Relaxed structures: ScAl2GaO6

In ScAl2GaO6, every Sc atom was replaced by Y or Lu. Each began in the structure of ScAl2GaO6, and the atoms and the lattice relaxed within its symmetry.

YAl2GaO6 (R3), relaxed in r2SCAN (VASP):
{"group": "R3", "cell": {"a": 5.056, "c": 13.592}, "sites": [["Al", "3a", 0, 0, 0.3466], ["Al", "3a", 0, 0, 0.6539], ["Ga", "3a", 0, 0, 0.1404], ["O", "9b", 0.0031, 0.3157, 0.7417], ["O", "9b", 0.0182, 0.5991, 0.9195], ["Y", "3a", 0, 0, 0.8753]]}

YAl2GaO6 (R3), relaxed in PBEsol (ABINIT):
{"group": "R3", "cell": {"a": 5.054, "c": 13.571}, "sites": [["Al", "3a", 0, 0, 0.3466], ["Al", "3a", 0, 0, 0.6539], ["Ga", "3a", 0, 0, 0.1401], ["O", "9b", 0.0029, 0.3146, 0.7421], ["O", "9b", 0.0185, 0.601, 0.9194], ["Y", "3a", 0, 0, 0.8749]]}

LuAl2GaO6 (R3), relaxed in r2SCAN (VASP):
{"group": "R3", "cell": {"a": 5.03, "c": 13.615}, "sites": [["Al", "3a", 0, 0, 0.3469], ["Al", "3a", 0, 0, 0.6534], ["Ga", "3a", 0, 0, 0.8597], ["Lu", "3a", 0, 0, 0.1305], ["O", "9b", 0.0004, 0.3131, 0.257], ["O", "9b", 0.0756, 0.7232, 0.4129]]}

LuAl2GaO6 (R3), held on the lattice of ScAl2GaO6, relaxed in r2SCAN (VASP):
{"group": "R3", "cell": {"a": 4.955, "c": 13.512}, "sites": [["Al", "3a", 0, 0, 0.347], ["Al", "3a", 0, 0, 0.654], ["Ga", "3a", 0, 0, 0.1413], ["Lu", "3a", 0, 0, 0.8704], ["O", "9b", 0.018, 0.6066, 0.9197], ["O", "9b", 0.0205, 0.3532, 0.4094]]}

LuAl2GaO6 (R3), held on the lattice of ScAl2GaO6, relaxed in PBEsol (ABINIT):
{"group": "R3", "cell": {"a": 4.949, "c": 13.489}, "sites": [["Al", "3a", 0, 0, 0.346], ["Al", "3a", 0, 0, 0.6529], ["Ga", "3a", 0, 0, 0.8593], ["Lu", "3a", 0, 0, 0.1299], ["O", "9b", 0.0011, 0.3127, 0.2568], ["O", "9b", 0.0754, 0.7236, 0.4138]]}
